Relaxed structures: Al3BN4

Hydrostatic pressure was applied to Al3BN4. The atoms and the lattice relaxed at each pressure.

Al3BN4 (P-43m), relaxed in r2SCAN+D4 (our DFT code):
{"group": "P-43m", "cell": {"a": 4.184}, "sites": [["Al", "3c", 0, 0.5, 0.5], ["B", "1a", 0, 0, 0], ["N", "4e", 0.2285, 0.2285, 0.2285]]}

Al3BN4 (P-43m), at 1.5 GPa, relaxed in r2SCAN (our DFT code):
{"group": "P-43m", "cell": {"a": 4.184}, "sites": [["Al", "3c", 0, 0.5, 0.5], ["B", "1a", 0, 0, 0], ["N", "4e", 0.2283, 0.2283, 0.2283]]}

Al3BN4 (P-43m), at 1.5 GPa, relaxed in PBEsol (our DFT code):
{"group": "P-43m", "cell": {"a": 4.186}, "sites": [["Al", "3c", 0, 0.5, 0.5], ["B", "1a", 0, 0, 0], ["N", "4e", 0.2268, 0.2268, 0.2268]]}

Al3BN4 (P-43m), at 1.5 GPa, relaxed in r2SCAN+D4 (our DFT code):
{"group": "P-43m", "cell": {"a": 4.175}, "sites": [["Al", "3c", 0, 0.5, 0.5], ["B", "1a", 0, 0, 0], ["N", "4e", 0.2284, 0.2284, 0.2284]]}

Al3BN4 (P-43m), at 3 GPa, relaxed in r2SCAN (our DFT code):
{"group": "P-43m", "cell": {"a": 4.175}, "sites": [["Al", "3c", 0, 0.5, 0.5], ["B", "1a", 0, 0, 0], ["N", "4e", 0.2283, 0.2283, 0.2283]]}

Al3BN4 (P-43m), at 3 GPa, relaxed in PBEsol (our DFT code):
{"group": "P-43m", "cell": {"a": 4.177}, "sites": [["Al", "3c", 0, 0.5, 0.5], ["B", "1a", 0, 0, 0], ["N", "4e", 0.2268, 0.2268, 0.2268]]}

Al3BN4 (P-43m), at 3 GPa, relaxed in r2SCAN+D4 (our DFT code):
{"group": "P-43m", "cell": {"a": 4.166}, "sites": [["Al", "3c", 0, 0.5, 0.5], ["B", "1a", 0, 0, 0], ["N", "4e", 0.2283, 0.2283, 0.2283]]}

Al3BN4 (P-43m), at 4.5 GPa, relaxed in r2SCAN (our DFT code):
{"group": "P-43m", "cell": {"a": 4.167}, "sites": [["Al", "3c", 0, 0.5, 0.5], ["B", "1a", 0, 0, 0], ["N", "4e", 0.2282, 0.2282, 0.2282]]}

Al3BN4 (P-43m), at 4.5 GPa, relaxed in PBEsol (our DFT code):
{"group": "P-43m", "cell": {"a": 4.169}, "sites": [["Al", "3c", 0, 0.5, 0.5], ["B", "1a", 0, 0, 0], ["N", "4e", 0.2267, 0.2267, 0.2267]]}

Al3BN4 (P-43m), at 4.5 GPa, relaxed in r2SCAN+D4 (our DFT code):
{"group": "P-43m", "cell": {"a": 4.158}, "sites": [["Al", "3c", 0, 0.5, 0.5], ["B", "1a", 0, 0, 0], ["N", "4e", 0.2283, 0.2283, 0.2283]]}

Al3BN4 (P-43m), at 6 GPa, relaxed in r2SCAN (our DFT code):
{"group": "P-43m", "cell": {"a": 4.159}, "sites": [["Al", "3c", 0, 0.5, 0.5], ["B", "1a", 0, 0, 0], ["N", "4e", 0.2282, 0.2282, 0.2282]]}

Al3BN4 (P-43m), at 6 GPa, relaxed in PBEsol (our DFT code):
{"group": "P-43m", "cell": {"a": 4.161}, "sites": [["Al", "3c", 0, 0.5, 0.5], ["B", "1a", 0, 0, 0], ["N", "4e", 0.2267, 0.2267, 0.2267]]}

Al3BN4 (P-43m), at 6 GPa, relaxed in LDA (VASP):
{"group": "P-43m", "cell": {"a": 4.136}, "sites": [["Al", "3c", 0, 0.5, 0.5], ["B", "1a", 0, 0, 0], ["N", "4e", 0.2267, 0.2267, 0.2267]]}

Al3BN4 (P-43m), at 6 GPa, relaxed in r2SCAN+D4 (our DFT code):
{"group": "P-43m", "cell": {"a": 4.15}, "sites": [["Al", "3c", 0, 0.5, 0.5], ["B", "1a", 0, 0, 0], ["N", "4e", 0.2282, 0.2282, 0.2282]]}
